Computed properties of Nb4Ta3Mo2 (P-3m1)

Nb4Ta3Mo2 was built from Nb4W3Mo2 (P-3m1) by replacing W by Ta.

The geometry is from r2SCAN (our DFT code, 500 eV cutoff) under symmetry constraints. Values from the hybrid HSE06 (our DFT code), PBEsol (our DFT code) and the machine-learned potential MACE-MPA-0 follow a separate relaxation.

Computing times, on virtual CPUs of a shared AMD EPYC server
Method | k-points | One run
r2SCAN (our DFT code) | 9×9×4 | 46 s on 1 CPU
PBEsol (our DFT code) | 9×9×4 | 35 s on 1 CPU
MS1 (VASP) | 9×9×4 | not given
r2SCAN+SOC (our DFT code) | 9×9×4 | 65 s on 2 CPUs
HSE06 (our DFT code) | 9×9×4 | 46 s on 8 CPUs
MACE-MPA-0 | n/a | under 1 s on 1 CPU
One run is the wall time to compute the 9-atom cell from scratch, at fixed geometry with those k-points, plus any analysis of its bands, orbitals and charges, which differs between methods.

HSE06 tends to make a metal's bands too wide and its moments too large, so a GGA is often nearer to measurement. The density of states is a broadened average over interpolated bands, and can be 20% or more from the value at the Fermi level itself.

Property | r2SCAN | HSE06 | PBEsol | MACE-MPA-0
Formation energy (eV/atom) | −0.044 | −0.043 | −0.049 | −0.038
Volume per atom (Å³) | 17.38 | 17.25 | 16.97 | 17.61
Bulk modulus (GPa) | 203 | 209 | 210 | 205
Density of states at E_F (states/eV per atom) | 0.99 | 0.88 | 0.98 | n/a
Shear modulus (GPa) | 46 | n/a | n/a | 37
Debye temperature from elasticity (K) | 259 | n/a | n/a | 232
Highest phonon at Γ (cm⁻¹) | n/a | 218 | 220 | 212

It has no band gap in r2SCAN, and the states at the Fermi level are mainly Nb d and Ta d. It has none in HSE06 either. With 12×12×6 k-points in place of 9×9×4, r2SCAN gives a density of states at E_F of 1.07 states/eV per atom.

At 0 K, PBEsol finds no imaginary vibration at the zone centre.

The crystal is trigonal (P-3m1). Its primitive cell in POSCAR format:
Nb4Ta3Mo2
1.0
4.6438 0 0
-2.3219 4.0216 0
0 0 8.3756
Nb Mo Ta
4 2 3
Direct
0 0 0.3309
0 0 0.6691
0.3333 0.6667 0.1113
0.6667 0.3333 0.8887
0.3333 0.6667 0.7775
0.6667 0.3333 0.2225
0 0 0
0.3333 0.6667 0.4503
0.6667 0.3333 0.5497